Relaxed structures: Pb2SSe

A uniaxial stress strained Pb2SSe along [001]. Positive strain is tensile. The atoms and the rest of the lattice relaxed, so that the only stress is the imposed one.

Pb2SSe (P4/mmm), -2% uniaxial strain along [001], relaxed in PBEsol (VASP):
{"group": "P4/mmm", "cell": {"a": 4.257, "c": 5.884}, "sites": [["Pb", "1b", 0, 0, 0.5], ["Pb", "1c", 0.5, 0.5, 0], ["S", "1d", 0.5, 0.5, 0.5], ["Se", "1a", 0, 0, 0]]}

Pb2SSe (P4/mmm), -1% uniaxial strain along [001], relaxed in PBEsol (VASP):
{"group": "P4/mmm", "cell": {"a": 4.253, "c": 5.944}, "sites": [["Pb", "1b", 0, 0, 0.5], ["Pb", "1c", 0.5, 0.5, 0], ["S", "1d", 0.5, 0.5, 0.5], ["Se", "1a", 0, 0, 0]]}

Pb2SSe (P4/mmm), +1% uniaxial strain along [001], relaxed in PBEsol (VASP):
{"group": "P4/mmm", "cell": {"a": 4.245, "c": 6.064}, "sites": [["Pb", "1b", 0, 0, 0.5], ["Pb", "1c", 0.5, 0.5, 0], ["S", "1d", 0.5, 0.5, 0.5], ["Se", "1a", 0, 0, 0]]}

Pb2SSe (P4/mmm), +2% uniaxial strain along [001], relaxed in PBEsol (VASP):
{"group": "P4/mmm", "cell": {"a": 4.241, "c": 6.124}, "sites": [["Pb", "1b", 0, 0, 0.5], ["Pb", "1c", 0.5, 0.5, 0], ["S", "1d", 0.5, 0.5, 0.5], ["Se", "1a", 0, 0, 0]]}

Pb2SSe (P4/mmm), +2% uniaxial strain along [001], other dimensions held, relaxed in PBEsol (VASP):
{"group": "P4/mmm", "cell": {"a": 4.249, "c": 6.124}, "sites": [["Pb", "1b", 0, 0, 0.5], ["Pb", "1c", 0.5, 0.5, 0], ["S", "1d", 0.5, 0.5, 0.5], ["Se", "1a", 0, 0, 0]]}
